Relaxed structures: Sn3SeTe2

In Sn3SeTe2, one Se atom in 4 was replaced by S, Cl or Sb. All runs used one cell of 24 atoms, in which the atoms and the lattice relaxed.

Sn3SeTe2 (P-3m1), relaxed in MS-PBEl (VASP):
{"group": "P-3m1", "cell": {"a": 4.393, "c": 10.805}, "sites": [["Se", "1a", 0, 0, 0], ["Sn", "1b", 0, 0, 0.5], ["Sn", "2d", "1/3", "2/3", 0.1535], ["Te", "2d", "1/3", "2/3", 0.6734]]}

S substituting for Se in Sn3SeTe2 (P-3m1), 1 in 4, relaxed in MS-PBEl (VASP) (doubtful: the cells may differ in a second way, such as a distortion that only some of them made, so their differences needn't come from the stated change):
24
Lattice="8.8634 0.0466 0.0378 -4.3914 7.6061 0 0.0455 0.0263 10.7777" pbc="T T T"
Te -0.037 2.516 1.725
Te -2.231 6.316 1.725
Te 4.395 2.538 1.767
Te 2.192 6.336 1.757
Sn 2.33 1.345 3.625
Sn 6.792 1.293 3.735
Sn 0.101 5.129 3.697
Sn 4.516 5.235 3.735
Se 2.178 3.809 5.24
S 4.284 7.544 5.229
Se -0.004 7.588 5.24
Se 6.611 3.817 5.286
Sn 2.39 6.45 6.896
Sn 0.096 2.61 6.977
Sn 4.564 2.635 6.99
Sn -2.083 6.384 6.977
Te -0.001 5.07 8.744
Te 2.202 1.271 8.784
Te 6.637 1.291 8.791
Te 4.437 5.102 8.791
Sn -2.089 3.865 10.632
Sn 0.096 0.055 10.72
Sn 4.506 0.104 10.745
Sn 2.343 3.85 10.745

S substituting for Se in Sn3SeTe2 (P-3m1), 1 in 4, relaxed in LDA (SIESTA):
24
Lattice="8.6991 0.0099 0.006 -4.341 7.5188 0 0.0074 0.0043 10.6135" pbc="T T T"
Te -0.025 2.488 1.726
Te -2.199 6.253 1.726
Te 2.154 6.256 1.733
Te 4.325 2.497 1.779
Sn 6.611 1.238 3.636
Sn 2.178 1.258 3.611
Sn 0.024 5.027 3.586
Sn 4.378 5.106 3.636
Se 2.144 3.749 5.179
Se 6.495 3.75 5.188
Se -0.022 7.501 5.179
S 4.298 7.494 5.176
Sn 0.029 2.5 6.797
Sn 4.376 2.526 6.817
Sn -2.161 6.294 6.797
Sn 2.268 6.322 6.777
Te 2.151 1.242 8.642
Te 6.501 1.249 8.641
Te -0.016 5.003 8.593
Te 4.332 5.006 8.641
Sn 0.024 0.014 10.505
Sn 4.376 0.04 10.527
Sn -2.129 3.783 10.495
Sn 2.222 3.77 10.527

Cl substituting for Se in Sn3SeTe2 (P-3m1), 1 in 4, spin-polarized, relaxed in r2SCAN (VASP):
{"group": "P-3m1", "cell": {"a": 8.92, "c": 10.756}, "sites": [["Cl", "1a", 0, 0, 0], ["Se", "3e", 0, 0.5, 0], ["Sn", "1b", 0, 0, 0.5], ["Sn", "2d", "1/3", "2/3", 0.8459], ["Sn", "3f", 0, 0.5, 0.5], ["Sn", "6i", 0.1712, 0.3424, 0.1539], ["Te", "2d", "1/3", "2/3", 0.3238], ["Te", "6i", 0.1667, 0.3334, 0.6739]]}

Cl substituting for Se in Sn3SeTe2 (P-3m1), 1 in 4, spin-polarized, relaxed in MS-PBEl (VASP):
{"group": "P-3m1", "cell": {"a": 8.876, "c": 10.779}, "sites": [["Cl", "1a", 0, 0, 0], ["Se", "3e", 0, 0.5, 0], ["Sn", "1b", 0, 0, 0.5], ["Sn", "2d", "1/3", "2/3", 0.8452], ["Sn", "3f", 0, 0.5, 0.5], ["Sn", "6i", 0.1717, 0.3434, 0.1562], ["Te", "2d", "1/3", "2/3", 0.3258], ["Te", "6i", 0.1667, 0.3334, 0.673]]}

Cl substituting for Se in Sn3SeTe2 (P-3m1), 1 in 4, spin-polarized, relaxed in LDA (SIESTA):
{"group": "P-3m1", "cell": {"a": 8.767, "c": 10.604}, "sites": [["Cl", "1a", 0, 0, 0], ["Se", "3e", 0, 0.5, 0], ["Sn", "1b", 0, 0, 0.5], ["Sn", "2d", "1/3", "2/3", 0.8468], ["Sn", "3f", 0, 0.5, 0.5], ["Sn", "6i", 0.1691, 0.3382, 0.153], ["Te", "2d", "1/3", "2/3", 0.3235], ["Te", "6i", 0.1666, 0.3332, 0.6742]]}

Sb substituting for Se in Sn3SeTe2 (P-3m1), 1 in 4, relaxed in r2SCAN (VASP):
{"group": "P-3m1", "cell": {"a": 8.83, "c": 10.873}, "sites": [["Sb", "1a", 0, 0, 0], ["Se", "3e", 0, 0.5, 0], ["Sn", "1b", 0, 0, 0.5], ["Sn", "2d", "1/3", "2/3", 0.8482], ["Sn", "3f", 0, 0.5, 0.5], ["Sn", "6i", 0.1671, 0.3342, 0.1539], ["Te", "2d", "1/3", "2/3", 0.334], ["Te", "6i", 0.167, 0.334, 0.6737]]}

Sb substituting for Se in Sn3SeTe2 (P-3m1), 1 in 4, relaxed in PBEsol (VASP):
{"group": "P-3m1", "cell": {"a": 8.724, "c": 10.74}, "sites": [["Sb", "1a", 0, 0, 0], ["Se", "3e", 0, 0.5, 0], ["Sn", "1b", 0, 0, 0.5], ["Sn", "2d", "1/3", "2/3", 0.8483], ["Sn", "3f", 0, 0.5, 0.5], ["Sn", "6i", 0.1679, 0.3358, 0.1537], ["Te", "2d", "1/3", "2/3", 0.3332], ["Te", "6i", 0.1669, 0.3338, 0.6739]]}

Sb substituting for Se in Sn3SeTe2 (P-3m1), 1 in 4, relaxed in MS-PBEl (VASP):
{"group": "P-3m1", "cell": {"a": 8.783, "c": 10.859}, "sites": [["Sb", "1a", 0, 0, 0], ["Se", "3e", 0, 0.5, 0], ["Sn", "1b", 0, 0, 0.5], ["Sn", "2d", "1/3", "2/3", 0.8483], ["Sn", "3f", 0, 0.5, 0.5], ["Sn", "6i", 0.1669, 0.3338, 0.1552], ["Te", "2d", "1/3", "2/3", 0.3335], ["Te", "6i", 0.167, 0.3341, 0.6732]]}

Sb substituting for Se in Sn3SeTe2 (P-3m1), 1 in 4, relaxed in LDA (SIESTA):
{"group": "P-3m1", "cell": {"a": 8.7, "c": 10.722}, "sites": [["Sb", "1a", 0, 0, 0], ["Se", "3e", 0, 0.5, 0], ["Sn", "1b", 0, 0, 0.5], ["Sn", "2d", "1/3", "2/3", 0.8476], ["Sn", "3f", 0, 0.5, 0.5], ["Sn", "6i", 0.1676, 0.3351, 0.1542], ["Te", "2d", "1/3", "2/3", 0.3331], ["Te", "6i", 0.1669, 0.3339, 0.6737]]}
